Relaxed structures: In3Ga3Se5Te

One point defect at a time was put into In3Ga3Se5Te: Ga vacancy (site 1 of 3); In-on-Ga antisite (site 1 of 3); In-on-Ga antisite (site 2 of 3). The perfect cell has 48 atoms. Its lattice was held, and the atoms relaxed.

In3Ga3Se5Te (P3m1), relaxed in r2SCAN+D3(BJ):
{"group": "P3m1", "cell": {"a": 3.942, "c": 24.922}, "sites": [["Ga", "1b", "1/3", "2/3", 0.8895], ["Ga", "1c", "2/3", "1/3", 0.5596], ["Ga", "1c", "2/3", "1/3", 0.6574], ["In", "1a", 0, 0, 0.2256], ["In", "1a", 0, 0, 0.3372], ["In", "1b", "1/3", "2/3", 0.994], ["Se", "1a", 0, 0, 0.5169], ["Se", "1a", 0, 0, 0.7003], ["Se", "1b", "1/3", "2/3", 0.1733], ["Se", "1b", "1/3", "2/3", 0.3899], ["Se", "1c", "2/3", "1/3", 0.0464], ["Te", "1c", "2/3", "1/3", 0.8368]]}

In3Ga3Se5Te (P3m1), relaxed in rVV10:
{"group": "P3m1", "cell": {"a": 4.039, "c": 24.705}, "sites": [["Ga", "1a", 0, 0, 0.8882], ["Ga", "1c", "2/3", "1/3", 0.5579], ["Ga", "1c", "2/3", "1/3", 0.6587], ["In", "1a", 0, 0, 0.9957], ["In", "1b", "1/3", "2/3", 0.2241], ["In", "1b", "1/3", "2/3", 0.3387], ["Se", "1a", 0, 0, 0.1706], ["Se", "1a", 0, 0, 0.3925], ["Se", "1b", "1/3", "2/3", 0.514], ["Se", "1b", "1/3", "2/3", 0.703], ["Se", "1c", "2/3", "1/3", 0.0494], ["Te", "1c", "2/3", "1/3", 0.8342]]}

A neutral Ga vacancy (site 1 of 3) in In3Ga3Se5Te (P3m1), 48-atom cell, relaxed in r2SCAN+D3(BJ):
{"group": "P3m1", "cell": {"a": 7.884, "c": 24.922}, "sites": [["Ga", "1b", "1/3", "2/3", 0.3381], ["Ga", "1b", "1/3", "2/3", 0.4362], ["Ga", "3d", 0.0111, 0.5055, 0.109], ["Ga", "3d", 0.334, 0.167, 0.4362], ["Ga", "3d", 0.3344, 0.1672, 0.3381], ["In", "1a", 0, 0, 0.0464], ["In", "1c", "2/3", "1/3", 0.6642], ["In", "1c", "2/3", "1/3", 0.7758], ["In", "3d", 0.0111, 0.5055, 0.0046], ["In", "3d", 0.1664, 0.3329, 0.7776], ["In", "3d", 0.1668, 0.3336, 0.6656], ["Se", "1a", 0, 0, 0.6129], ["Se", "1a", 0, 0, 0.8303], ["Se", "1b", "1/3", "2/3", 0.9471], ["Se", "1c", "2/3", "1/3", 0.2942], ["Se", "1c", "2/3", "1/3", 0.4795], ["Se", "3d", 0.0013, 0.5006, 0.6123], ["Se", "3d", 0.1663, 0.3326, 0.2953], ["Se", "3d", 0.1666, 0.3332, 0.479], ["Se", "3d", 0.2978, 0.1489, 0.9692], ["Se", "3d", 0.5013, 0.0026, 0.8295], ["Te", "1b", "1/3", "2/3", 0.1671], ["Te", "3d", 0.3028, 0.1514, 0.1465]]}

A neutral Ga vacancy (site 1 of 3) in In3Ga3Se5Te (P3m1), 48-atom cell, relaxed in rVV10:
{"group": "P3m1", "cell": {"a": 8.078, "c": 24.705}, "sites": [["Ga", "1b", "1/3", "2/3", 0.3372], ["Ga", "1b", "1/3", "2/3", 0.4383], ["Ga", "3d", 0.0055, 0.5028, 0.1105], ["Ga", "3d", 0.334, 0.167, 0.4382], ["Ga", "3d", 0.3345, 0.1672, 0.337], ["In", "1a", 0, 0, 0.0449], ["In", "1c", "2/3", "1/3", 0.6624], ["In", "1c", "2/3", "1/3", 0.7771], ["In", "3d", 0.0059, 0.503, 0.0027], ["In", "3d", 0.1664, 0.3329, 0.779], ["In", "3d", 0.1668, 0.3336, 0.6639], ["Se", "1a", 0, 0, 0.6099], ["Se", "1a", 0, 0, 0.833], ["Se", "1b", "1/3", "2/3", 0.9461], ["Se", "1c", "2/3", "1/3", 0.2914], ["Se", "1c", "2/3", "1/3", 0.4829], ["Se", "3d", 0.0013, 0.5007, 0.6093], ["Se", "3d", 0.1663, 0.3326, 0.2929], ["Se", "3d", 0.1665, 0.3331, 0.4824], ["Se", "3d", 0.2986, 0.1493, 0.9647], ["Se", "3d", 0.5014, 0.0028, 0.8322], ["Te", "1b", "1/3", "2/3", 0.1678], ["Te", "3d", 0.3029, 0.1514, 0.1505]]}

A neutral In-on-Ga antisite (site 1 of 3) in In3Ga3Se5Te (P3m1), 48-atom cell, relaxed in r2SCAN+D3(BJ):
{"group": "P3m1", "cell": {"a": 7.884, "c": 24.922}, "sites": [["Ga", "1b", "1/3", "2/3", 0.3435], ["Ga", "1b", "1/3", "2/3", 0.4413], ["Ga", "3d", 0.333, 0.1665, 0.3436], ["Ga", "3d", 0.333, 0.1665, 0.4414], ["Ga", "3d", 0.5029, 0.0059, 0.1118], ["In", "1a", 0, 0, 0.1056], ["In", "1a", 0, 0, 0.9961], ["In", "1c", "2/3", "1/3", 0.6626], ["In", "1c", "2/3", "1/3", 0.7742], ["In", "3d", 0.1666, 0.3331, 0.6622], ["In", "3d", 0.1667, 0.3335, 0.7736], ["In", "3d", 0.5018, 0.0036, 0.0069], ["Se", "1a", 0, 0, 0.6095], ["Se", "1a", 0, 0, 0.826], ["Se", "1b", "1/3", "2/3", 0.956], ["Se", "1c", "2/3", "1/3", 0.3011], ["Se", "1c", "2/3", "1/3", 0.4838], ["Se", "3d", 0.0008, 0.5004, 0.8261], ["Se", "3d", 0.1667, 0.3334, 0.3006], ["Se", "3d", 0.1668, 0.3335, 0.484], ["Se", "3d", 0.343, 0.1715, 0.9505], ["Se", "3d", 0.5002, 0.0004, 0.6098], ["Te", "1b", "1/3", "2/3", 0.1618], ["Te", "3d", 0.3403, 0.1701, 0.1666]]}

A neutral In-on-Ga antisite (site 1 of 3) in In3Ga3Se5Te (P3m1), 48-atom cell, relaxed in rVV10:
{"group": "P3m1", "cell": {"a": 8.078, "c": 24.705}, "sites": [["Ga", "1b", "1/3", "2/3", 0.342], ["Ga", "1b", "1/3", "2/3", 0.4428], ["Ga", "3d", 0.3329, 0.1664, 0.3423], ["Ga", "3d", 0.333, 0.1665, 0.443], ["Ga", "3d", 0.5024, 0.0049, 0.1132], ["In", "1a", 0, 0, 0.1071], ["In", "1a", 0, 0, 0.9945], ["In", "1c", "2/3", "1/3", 0.6612], ["In", "1c", "2/3", "1/3", 0.7758], ["In", "3d", 0.1666, 0.3332, 0.6607], ["In", "3d", 0.1668, 0.3336, 0.7752], ["In", "3d", 0.5013, 0.0026, 0.0052], ["Se", "1a", 0, 0, 0.6069], ["Se", "1a", 0, 0, 0.8286], ["Se", "1b", "1/3", "2/3", 0.9526], ["Se", "1c", "2/3", "1/3", 0.2986], ["Se", "1c", "2/3", "1/3", 0.4866], ["Se", "3d", 0.001, 0.5005, 0.8288], ["Se", "3d", 0.1666, 0.3333, 0.2978], ["Se", "3d", 0.1668, 0.3336, 0.4868], ["Se", "3d", 0.3426, 0.1713, 0.9478], ["Se", "3d", 0.5002, 0.0005, 0.6072], ["Te", "1b", "1/3", "2/3", 0.1647], ["Te", "3d", 0.3405, 0.1702, 0.169]]}

A neutral In-on-Ga antisite (site 2 of 3) in In3Ga3Se5Te (P3m1), 48-atom cell, relaxed in r2SCAN+D3(BJ):
{"group": "P3m1", "cell": {"a": 7.884, "c": 24.922}, "sites": [["Ga", "1a", 0, 0, 0.3366], ["Ga", "1c", "2/3", "1/3", 0.1102], ["Ga", "3d", 0.1667, 0.3335, 0.1099], ["Ga", "3d", 0.5009, 0.0018, 0.3423], ["Ga", "3d", 0.5021, 0.0043, 0.4406], ["In", "1a", 0, 0, 0.44], ["In", "1b", "1/3", "2/3", 0.6633], ["In", "1b", "1/3", "2/3", 0.7749], ["In", "1c", "2/3", "1/3", 0.0058], ["In", "3d", 0.1666, 0.3332, 0.0056], ["In", "3d", 0.3324, 0.1662, 0.6638], ["In", "3d", 0.3327, 0.1663, 0.7753], ["Se", "1a", 0, 0, 0.9531], ["Se", "1b", "1/3", "2/3", 0.3002], ["Se", "1b", "1/3", "2/3", 0.4816], ["Se", "1c", "2/3", "1/3", 0.6119], ["Se", "1c", "2/3", "1/3", 0.8272], ["Se", "3d", 0.1665, 0.3331, 0.6108], ["Se", "3d", 0.1669, 0.3338, 0.8275], ["Se", "3d", 0.3378, 0.1689, 0.297], ["Se", "3d", 0.3486, 0.1743, 0.4862], ["Se", "3d", 0.5001, 0.0002, 0.9532], ["Te", "1a", 0, 0, 0.1626], ["Te", "3d", 0.0004, 0.5002, 0.1627]]}

A neutral In-on-Ga antisite (site 2 of 3) in In3Ga3Se5Te (P3m1), 48-atom cell, relaxed in rVV10:
{"group": "P3m1", "cell": {"a": 8.078, "c": 24.705}, "sites": [["Ga", "1a", 0, 0, 0.3354], ["Ga", "1c", "2/3", "1/3", 0.1117], ["Ga", "3d", 0.1668, 0.3336, 0.1112], ["Ga", "3d", 0.5006, 0.0013, 0.341], ["Ga", "3d", 0.5018, 0.0035, 0.4422], ["In", "1a", 0, 0, 0.4418], ["In", "1b", "1/3", "2/3", 0.6617], ["In", "1b", "1/3", "2/3", 0.7764], ["In", "1c", "2/3", "1/3", 0.0042], ["In", "3d", 0.1666, 0.3333, 0.0038], ["In", "3d", 0.3322, 0.1661, 0.6624], ["In", "3d", 0.3326, 0.1663, 0.7769], ["Se", "1a", 0, 0, 0.9502], ["Se", "1b", "1/3", "2/3", 0.2974], ["Se", "1b", "1/3", "2/3", 0.4848], ["Se", "1c", "2/3", "1/3", 0.6096], ["Se", "1c", "2/3", "1/3", 0.8299], ["Se", "3d", 0.1665, 0.333, 0.6081], ["Se", "3d", 0.167, 0.334, 0.8302], ["Se", "3d", 0.3377, 0.1689, 0.2945], ["Se", "3d", 0.3483, 0.1741, 0.489], ["Se", "3d", 0.5002, 0.0004, 0.9503], ["Te", "1a", 0, 0, 0.165], ["Te", "3d", 0.0005, 0.5003, 0.1652]]}
